Relaxed structures: Sn4S7Se

Sheets with different numbers of (100) layers were taken from layered Sn4S7Se, stacked as in the bulk. Indices refer to the conventional cell of the ordered crystal (Cm). On the hexagonal axes of the simpler crystal in which S and Se aren't told apart, (100) is of the type {0001}. Each sheet stands free in vacuum, and its atoms and in-plane lattice relaxed.

Sn4S7Se (Cm), relaxed in PBE+D3(BJ) (VASP):
{"group": "Cm", "cell": {"a": 13.305, "b": 3.69, "c": 12.772, "beta": 118.64}, "sites": [["S", "2a", 0.1243, 0, 0.8931], ["S", "2a", 0.1252, 0, 0.3983], ["S", "2a", 0.1257, 0.5, 0.6467], ["S", "2a", 0.3718, 0, 0.852], ["S", "2a", 0.3721, 0.5, 0.6023], ["S", "2a", 0.3732, 0.5, 0.1032], ["S", "2a", 0.3735, 0, 0.3546], ["Se", "2a", 0.1383, 0.5, 0.1519], ["Sn", "2a", 0.0001, 0, 0.5011], ["Sn", "2a", 0.4981, 0.5, 0.9972], ["Sn", "2a", 0.4984, 0, 0.7484], ["Sn", "2a", 0.4992, 0, 0.2512]]}

A sheet of Sn4S7Se (Cm), 1 layer, relaxed in PBE+D3(BJ) (VASP):
12
Lattice="3.6853 0 0 0 12.7455 0 0 0 16.1135" pbc="T T F"
Se 1.843 11.683 6.454
S 0 8.446 6.649
S 0 2.17 6.659
S 1.843 5.311 6.681
Sn 0 0.019 8.099
Sn 1.843 3.198 8.15
Sn 1.843 9.537 8.107
Sn 0 6.365 8.16
S 1.843 1.05 9.594
S 0 4.246 9.641
S 1.843 7.447 9.626
S 0 10.628 9.57

A sheet of Sn4S7Se (Cm), 2 layers, relaxed in PBE+D3(BJ) (VASP):
24
Lattice="3.6878 0 0 0 12.7549 0 0 0 21.9549" pbc="T T F"
Se 1.844 11.697 6.455
S 0 2.165 6.647
S 1.844 5.307 6.644
S 0 8.465 6.63
Sn 0 0.024 8.103
Sn 1.844 3.2 8.133
Sn 0 6.364 8.115
Sn 1.844 9.548 8.097
S 1.844 1.06 9.59
S 0 4.257 9.612
S 1.844 7.437 9.586
S 0 10.637 9.564
Se 0 8.518 12.347
S 0 2.135 12.517
S 1.844 5.286 12.509
S 1.844 11.733 12.516
Sn 0 0.022 13.988
Sn 1.844 3.191 13.995
Sn 0 6.365 13.979
Sn 1.844 9.595 13.989
S 1.844 1.074 15.475
S 0 4.26 15.471
S 1.844 7.45 15.45
S 0 10.645 15.466
